Relaxed structures: MgTe

In strained MgTe, one Te atom in 16 was replaced by P, As or Bi. All runs used one cell of 32 atoms, in which the atoms and the lattice normal to the strained plane relaxed.

P substituting for Te in MgTe (Cmc21), under +1.5% of biaxial strain in the (10-10) plane, 1 in 16, spin-polarized, relaxed in PBE (VASP):
32
Lattice="0 -7.5933 7.6965 0 7.6296 7.7319 -9.3525 -7.6115 -0.0177" pbc="T T T"
Te -2.338 -2.834 1.333
Te -0.014 1.036 2.52
Mg -4.665 -3.822 2.598
Mg -4.667 -7.585 5.131
Mg -4.664 0.031 5.149
Mg -0.013 0.031 5.149
Te -0.039 4.797 5.111
Te -4.642 -2.812 5.249
Te -0.035 -2.812 5.249
Mg -6.98 -11.374 6.373
Te -7.016 -6.604 6.359
Te -2.338 -6.585 6.385
Mg -7.048 -3.762 6.39
Te -2.338 0.962 6.442
Mg -2.338 3.804 6.428
Mg -2.338 -3.752 6.688
Te -7.006 -10.418 9.029
Mg -7.001 -7.576 9.001
Mg -2.338 -7.597 9.005
Te -7.023 -2.806 9.047
Mg -2.338 -0.24 9.043
Mg -7.028 0.036 9.019
P -2.338 -2.772 9.064
Mg -4.491 -3.684 10.073
Mg -0.185 -3.684 10.073
Te -4.662 -6.557 10.216
Te -4.651 0.979 10.221
Te -0.026 0.979 10.221
Mg -0.011 3.808 10.33
Te -4.637 -2.796 12.808
Mg -0.009 0.044 12.863
Te -7.013 -6.586 14.074

As substituting for Te in MgTe (Cmc21), under +1.5% of biaxial strain in the (10-10) plane, 1 in 16, spin-polarized, relaxed in PBE (VASP):
32
Lattice="0 -7.5795 7.7199 0 7.6434 7.782 -9.3525 -7.6115 -0.031" pbc="T T T"
Te -2.338 -2.834 1.327
Te -0.011 1.019 2.539
Mg -4.654 -3.794 2.624
Mg -4.684 -7.588 5.134
Te -0.04 4.795 5.124
Mg -4.66 0.045 5.181
Mg -0.016 0.045 5.181
Te -4.639 -2.804 5.284
Te -0.037 -2.804 5.284
Mg -6.971 -11.368 6.381
Te -7.018 -6.597 6.38
Te -2.338 -6.633 6.398
Mg -7.058 -3.757 6.412
Te -2.338 0.981 6.475
Mg -2.338 3.824 6.465
Mg -2.338 -3.827 6.643
Te -6.965 -10.392 9.03
Mg -7.003 -7.551 9.022
Mg -2.338 -7.584 9.038
Te -7.064 -2.78 9.061
As -2.338 -2.725 9.123
Mg -2.338 -0.089 9.117
Mg -7.026 0.061 9.053
Mg -4.597 -3.698 10.123
Mg -0.079 -3.698 10.123
Te -4.665 -6.561 10.259
Te -4.676 1.025 10.292
Te 0 1.025 10.292
Mg -0.022 3.849 10.406
Te -4.636 -2.784 12.843
Mg -9.345 -7.556 12.885
Te -7.011 -6.565 14.131

Bi substituting for Te in MgTe (Cmc21), under +1.5% of biaxial strain in the (10-10) plane, 1 in 16, spin-polarized, relaxed in PBE (VASP):
32
Lattice="0 -7.5922 7.8284 0 7.6307 7.8654 -9.3525 -7.6115 -0.0185" pbc="T T T"
Te -2.338 -2.827 1.318
Te -9.339 -6.678 2.582
Mg -4.651 -3.737 2.652
Mg -4.704 -7.614 5.193
Te -0.002 4.774 5.187
Te -4.65 -2.817 5.332
Te -0.026 -2.817 5.332
Mg -4.664 0.031 5.269
Mg -0.013 0.031 5.269
Mg -6.984 -11.394 6.493
Te -2.338 -6.73 6.479
Te -7.015 -6.622 6.493
Mg -2.338 -3.935 6.538
Mg -7.045 -3.782 6.511
Te -2.338 1.03 6.52
Mg -2.338 3.864 6.509
Te -6.935 -10.403 9.129
Mg -7.029 -7.571 9.142
Te -7.094 -2.791 9.147
Mg -2.338 -7.584 9.163
Mg -7 0.04 9.16
Mg -2.338 0.173 9.217
Bi -2.338 -2.697 9.27
Mg -9.26 -11.436 10.322
Mg -4.769 -3.824 10.34
Te -4.69 -6.659 10.429
Te -9.317 -6.538 10.441
Te -4.712 1.073 10.46
Mg -0.025 3.894 10.518
Mg -9.324 -7.594 13.04
Te -4.675 -2.818 13.015
Te -7.014 -6.603 14.34
